Relaxed structures: Zn2SSe

In Zn2SSe, every Zn atom was replaced by Mg or Cd. Each began in the structure of Zn2SSe, and the atoms and the lattice relaxed within its symmetry.

Mg2SSe (R3m), relaxed in r2SCAN:
{"group": "R3m", "cell": {"a": 4.111, "c": 40.067}, "sites": [["Mg", "3a", 0, 0, 0.0022], ["Mg", "3a", 0, 0, 0.1684], ["Mg", "3a", 0, 0, 0.4148], ["Mg", "3a", 0, 0, 0.5817], ["S", "3a", 0, 0, 0.3537], ["S", "3a", 0, 0, 0.5204], ["Se", "3a", 0, 0, 0.1041], ["Se", "3a", 0, 0, 0.9378]]}
